Computed properties of CdMg3Te4 (Pmm2)

CdMg3Te4 was built from CdZn3Te4 (Pmm2; itself made from ZnTe by substitution) by replacing Zn by Mg.

How was it computed?
VASP relaxed the cell in HSE06, with PBE PAW potentials (Mg, Cd, Te_GW), a 520 eV cutoff, Gaussian smearing of 0.02 eV, 25% exact exchange screened at 0.2 1/Å, and energies, forces and stresses corrected to twice the k-points along each axis by r2SCAN's change. A copy was also relaxed with r2SCAN (VASP) and the machine-learned potential MACE-MPA-0.

Computing times, on virtual CPUs of a shared Intel Xeon server
Method | k-points | One run
HSE06 (VASP) | 4×2×3 | 7.7 min on 2 CPUs
r2SCAN (VASP) | 5×3×4 | 2.7 min on 1 CPU
mBJ (VASP) | 5×3×4 | 2.8 min on 1 CPU
HLE17 (VASP) | 5×3×4 | 11 min on 1 CPU
HSE03 (VASP) | 3×2×2 | 1.9 min on 2 CPUs
HSE06+BSE (VASP) | 7×3×5 | 19 min on 16 CPUs
MACE-MPA-0 | n/a | under 1 s on 1 CPU
One run is the wall time to compute the 8-atom cell from scratch, at fixed geometry with those k-points, plus any analysis of its bands, orbitals and charges, which differs between methods. Semilocal runs correct the energies, forces and stresses of HSE06 (VASP) for a coarse k-mesh, and a single run's time leaves them out. The time of a method with +BSE in its name includes its semilocal bands and screening, but not the run whose gap it borrows.

Spin-orbit coupling is left out of the properties listed below, though the crystal holds Te. Optical values are for the mean permittivity over polarisations, from direct transitions, broadened by 0.1 eV or more, and lack excitons, local fields and phonons. They have a k-mesh of their own (12×8×10), which can leave them a few per cent off. For HSE06 they come from its own bands, often on a coarser mesh. The onset of absorption is not the band gap. In tests on known crystals, it was typically 23% too low in PBEsol and 8% too low in r2SCAN, but 9% too high with the hybrid HSE06. The HSE06 k-mesh is coarse, which can put its gap about 0.05 eV off.

Where are the atoms?
Orthorhombic, Pmm2 (No. 25), with a = 4.590 Å, b = 9.170 Å, c = 6.481 Å
Mg 2g (0, 0.248, 0.500), 1c (1/2, 0, 0.001)
Cd 1d (1/2, 1/2, 0.999)
Te 1b (0, 1/2, 0.257), 1a (0, 0, 0.248), 2h (1/2, 0.246, 0.747)

What does the calculation predict?
Property | HSE06 | r2SCAN | MACE-MPA-0
Band gap (eV) | 2.71 | 2.46 | n/a
Formation energy (eV/atom) | −0.921 | −0.932 | −0.796
Volume per atom (Å³) | 34.09 | 34.10 | 35.00
Onset of strong absorption (10 per μm), in eV | 3.64 | 3.26 | n/a

In HSE06 the gap is direct; the valence edge is mainly Te p; the conduction edge is mainly Te s and Cd s. All-electron PBEsol in the program FLEUR disagrees on the band gap, giving 1.77 eV.

What has been measured?
The measured band gap is 2.8 eV (Waag et al., 1994; on samples of about this composition whose sites are disordered), while HSE06 gives 2.71 eV.

What is known of its stability?
At 0 K, PBEsol in the program VASP finds no imaginary vibration at the zone centre.